Sc4Ru3Pd (Cmmm)

This crystal was built from Sc4Ru3Pd (P4/mmm) by rearranging the Ru and Pd atoms into a pattern of space group Cmmm.

Structure relaxed by r2SCAN in the program VASP. Also run on that structure: AM05 (VASP). Relaxed separately: PBEsol (Quantum ESPRESSO) and the machine-learned potential PET-OMat-S.

Computing times, on virtual CPUs of a shared Intel Xeon server
Method | k-points | One run
r2SCAN (VASP) | 6×6×11 | not given
PBEsol (Quantum ESPRESSO) | 6×6×11 | 2.2 min on 8 CPUs
AM05 (VASP) | 6×6×11 | not given
rSCAN (VASP) | 6×6×11 | not given
TASK (VASP) | 6×6×11 | not given
PET-OMat-S | n/a | under 1 s on 1 CPU
One run is the wall time to compute the 8-atom cell from scratch, at fixed geometry with those k-points, plus any analysis of its bands, orbitals and charges, which differs between methods.

The density of states is a broadened average over interpolated bands, and can be 20% or more from the value at the Fermi level itself.

Method | Formation energy (eV/atom) | Volume per atom (Å³) | Bulk modulus (GPa) | Density of states at E_F (states/eV per atom)
r2SCAN | −0.736 | 16.69 | n/a | 0.48
PBEsol | −0.666 | 16.15 | n/a | 0.51
PET-OMat-S | −0.664 | 16.89 | 132 | n/a
AM05 | n/a | n/a | n/a | 0.55

It has no band gap in r2SCAN, and the states at the Fermi level are mainly Ru d and Sc d. r2SCAN in the program GPAW has no result, as it didn't converge within the allowed steps.

At 0 K, PET-OMat-S finds no imaginary vibration in a supercell of 32 atoms.

The crystal is orthorhombic (Cmmm). Its primitive cell in extended XYZ format, in Å:
8
Lattice="-2.2768 2.2768 6.4294 -2.2768 2.2768 -6.4294 -2.2802 -2.2802 0" pbc="T T T"
Sc -2.242 -0.038 1.523
Sc -4.591 2.311 1.523
Sc -4.519 2.239 -1.604
Sc -2.315 0.034 -1.604
Ru -2.277 2.277 6.369
Ru -2.277 2.277 -0.021
Ru -2.277 2.277 -3.255
Pd -2.277 2.277 3.174